Relaxed structures: Rb3KNa2Bi2

One point defect at a time was put into Rb3KNa2Bi2: K-on-Rb antisite (next to 4 Bi, 3 Na and 4 Rb); Bi vacancy (site 2 of 2); Li interstitial. The perfect cell has 32 atoms. Its lattice was held, and the atoms relaxed.

A neutral K-on-Rb antisite (next to 4 Bi, 3 Na and 4 Rb) in Rb3KNa2Bi2 (P3m1), 32-atom cell, relaxed in r2SCAN:
{"group": "P3m1", "cell": {"a": 11.603, "c": 11.71}, "sites": [["Bi", "1a", 0, 0, 0.8349], ["Bi", "1b", "1/3", "2/3", 0.3321], ["Bi", "3d", 0.002, 0.501, 0.8347], ["Bi", "3d", 0.3334, 0.1667, 0.3272], ["K", "1a", 0, 0, 0.169], ["K", "1b", "1/3", "2/3", 0.6771], ["K", "3d", 0.5004, 0.0008, 0.1706], ["Na", "1c", "2/3", "1/3", 0.325], ["Na", "1c", "2/3", "1/3", 0.8348], ["Na", "3d", 0.1666, 0.3332, 0.3241], ["Na", "3d", 0.1671, 0.3342, 0.8349], ["Rb", "1a", 0, 0, 0.4938], ["Rb", "1b", "1/3", "2/3", 0.0007], ["Rb", "3d", 0.0021, 0.5011, 0.4958], ["Rb", "3d", 0.333, 0.1665, 0.6689], ["Rb", "3d", 0.333, 0.1665, 0.9974]]}

A neutral K-on-Rb antisite (next to 4 Bi, 3 Na and 4 Rb) in Rb3KNa2Bi2 (P3m1), 32-atom cell, relaxed in PBEsol:
{"group": "P3m1", "cell": {"a": 11.519, "c": 11.587}, "sites": [["Bi", "1a", 0, 0, 0.835], ["Bi", "1b", "1/3", "2/3", 0.3324], ["Bi", "3d", 0.0017, 0.5009, 0.8348], ["Bi", "3d", 0.3334, 0.1667, 0.328], ["K", "1a", 0, 0, 0.1681], ["K", "1b", "1/3", "2/3", 0.6755], ["K", "3d", 0.5004, 0.0008, 0.1696], ["Na", "1c", "2/3", "1/3", 0.3254], ["Na", "1c", "2/3", "1/3", 0.8347], ["Na", "3d", 0.1666, 0.3333, 0.3239], ["Na", "3d", 0.1671, 0.3343, 0.8347], ["Rb", "1a", 0, 0, 0.4942], ["Rb", "1b", "1/3", "2/3", 0.001], ["Rb", "3d", 0.0024, 0.5012, 0.4961], ["Rb", "3d", 0.333, 0.1665, 0.9983], ["Rb", "3d", 0.3331, 0.1666, 0.6685]]}

A neutral Bi vacancy (site 2 of 2) in Rb3KNa2Bi2 (P3m1), 32-atom cell, relaxed in r2SCAN:
{"group": "P3m1", "cell": {"a": 11.603, "c": 11.71}, "sites": [["Bi", "1b", "1/3", "2/3", 0.3273], ["Bi", "3d", 0.3338, 0.1669, 0.3281], ["Bi", "3d", 0.5003, 0.0007, 0.8362], ["K", "1a", 0, 0, 0.1828], ["K", "3d", 0.0008, 0.5004, 0.1705], ["Na", "1c", "2/3", "1/3", 0.3244], ["Na", "1c", "2/3", "1/3", 0.841], ["Na", "3d", 0.167, 0.3341, 0.3233], ["Na", "3d", 0.1757, 0.3513, 0.8348], ["Rb", "1a", 0, 0, 0.4947], ["Rb", "1b", "1/3", "2/3", 0.0034], ["Rb", "1b", "1/3", "2/3", 0.6645], ["Rb", "3d", 0.0034, 0.5017, 0.4924], ["Rb", "3d", 0.3371, 0.1685, 0.0019], ["Rb", "3d", 0.3466, 0.1733, 0.6641]]}

A neutral Bi vacancy (site 2 of 2) in Rb3KNa2Bi2 (P3m1), 32-atom cell, relaxed in PBEsol:
{"group": "P3m1", "cell": {"a": 11.519, "c": 11.587}, "sites": [["Bi", "1b", "1/3", "2/3", 0.3277], ["Bi", "3d", 0.3337, 0.1669, 0.3288], ["Bi", "3d", 0.5003, 0.0006, 0.8358], ["K", "1a", 0, 0, 0.1803], ["K", "3d", 0.0021, 0.501, 0.1703], ["Na", "1c", "2/3", "1/3", 0.3244], ["Na", "1c", "2/3", "1/3", 0.8402], ["Na", "3d", 0.1668, 0.3336, 0.3231], ["Na", "3d", 0.1737, 0.3475, 0.8352], ["Rb", "1a", 0, 0, 0.494], ["Rb", "1b", "1/3", "2/3", 0.0023], ["Rb", "1b", "1/3", "2/3", 0.6661], ["Rb", "3d", 0.0043, 0.5022, 0.4919], ["Rb", "3d", 0.34, 0.17, 0.003], ["Rb", "3d", 0.3481, 0.1741, 0.6639]]}

A neutral Li interstitial in Rb3KNa2Bi2 (P3m1), 32-atom cell, relaxed in r2SCAN:
33
Lattice="5.8014 -10.0484 0 -11.6028 0 0 0 0 -11.7103" pbc="T T T"
Bi -0.017 -6.694 -9.968
Bi -8.723 -1.678 -9.966
Bi -2.914 -1.678 -9.966
Na -2.915 -8.376 -9.895
Na 2.881 -8.376 -9.896
Na -5.819 -3.347 -9.893
Na -0.017 -3.35 -9.933
Bi -5.819 -6.7 -9.846
Rb -0.017 -10.047 -8.014
Rb -2.873 -5 -7.962
Rb 2.84 -5 -7.962
Rb -0.018 -0.05 -7.962
Rb -0.017 -6.755 -5.966
Rb -8.667 -1.645 -5.969
Rb -2.97 -1.646 -5.968
Rb -5.818 -6.697 -5.928
Li -0.016 -3.341 -4.615
Na -2.91 -8.378 -3.952
Na 2.876 -8.379 -3.953
Bi -5.819 0 -4.017
Bi -2.764 -4.935 -3.937
Bi 2.73 -4.936 -3.938
Na -5.819 -3.34 -3.949
Bi -0.017 -0.176 -3.941
K -0.017 -6.862 -2.133
K -5.819 -6.701 -2.104
K -8.586 -1.596 -2.135
K -3.052 -1.595 -2.135
Na -0.019 -3.363 -1.911
Rb -5.818 -9.978 -0.061
Rb -8.655 -5.06 -0.06
Rb -2.983 -5.061 -0.06
Rb -5.819 -0.003 -0.093

A neutral Li interstitial in Rb3KNa2Bi2 (P3m1), 32-atom cell, relaxed in PBEsol:
33
Lattice="5.7597 -9.9761 0 -11.5194 0 0 0 0 -11.587" pbc="T T T"
Bi -0.017 -6.641 -9.871
Bi -8.665 -1.668 -9.867
Bi -2.888 -1.668 -9.868
Na -2.896 -8.314 -9.794
Na 2.862 -8.315 -9.794
Na -5.777 -3.325 -9.789
Na -0.017 -3.325 -9.782
Bi -5.777 -6.652 -9.748
Rb -0.016 -9.974 -7.939
Rb -2.859 -4.968 -7.882
Rb 2.825 -4.969 -7.882
Rb -0.017 -0.041 -7.881
Rb -0.018 -6.706 -5.9
Rb -5.776 -6.648 -5.871
Rb -8.605 -1.634 -5.903
Rb -2.948 -1.635 -5.903
Li -0.016 -3.318 -4.557
Bi -5.777 -0.001 -3.991
Na -2.897 -8.313 -3.919
Na 2.863 -8.313 -3.921
Bi -2.721 -4.887 -3.895
Bi 2.687 -4.887 -3.895
Na -5.776 -3.325 -3.915
Bi -0.017 -0.2 -3.898
K -0.017 -6.821 -2.112
K -5.777 -6.654 -2.079
K -8.519 -1.581 -2.115
K -3.035 -1.579 -2.115
Na -0.018 -3.34 -1.833
Rb -5.776 -9.901 -0.066
Rb -8.587 -5.026 -0.066
Rb -2.967 -5.027 -0.066
Rb -5.777 -0.004 -0.095
